Relaxed structures: Tl2InI3

Hydrostatic pressure was applied to Tl2InI3. The atoms and the lattice relaxed at each pressure.

Tl2InI3 (Cmmm), at 1.5 GPa, relaxed in PBEsol (VASP):
{"group": "Cmmm", "cell": {"a": 5.724, "b": 17.183, "c": 4.048}, "sites": [["I", "2c", 0, 0.5, 0.5], ["I", "4j", 0, 0.166, 0.5], ["In", "2a", 0, 0, 0], ["Tl", "4i", 0, 0.3334, 0]]}

Tl2InI3 (Cmmm), at 3 GPa, relaxed in PBEsol (VASP):
{"group": "Cmmm", "cell": {"a": 5.641, "b": 16.932, "c": 3.988}, "sites": [["I", "2c", 0, 0.5, 0.5], ["I", "4j", 0, 0.1659, 0.5], ["In", "2a", 0, 0, 0], ["Tl", "4i", 0, 0.3333, 0]]}

Tl2InI3 (Cmmm), at 4.5 GPa, relaxed in PBEsol (VASP):
{"group": "Cmmm", "cell": {"a": 5.572, "b": 16.727, "c": 3.94}, "sites": [["I", "2c", 0, 0.5, 0.5], ["I", "4j", 0, 0.1658, 0.5], ["In", "2a", 0, 0, 0], ["Tl", "4i", 0, 0.3332, 0]]}
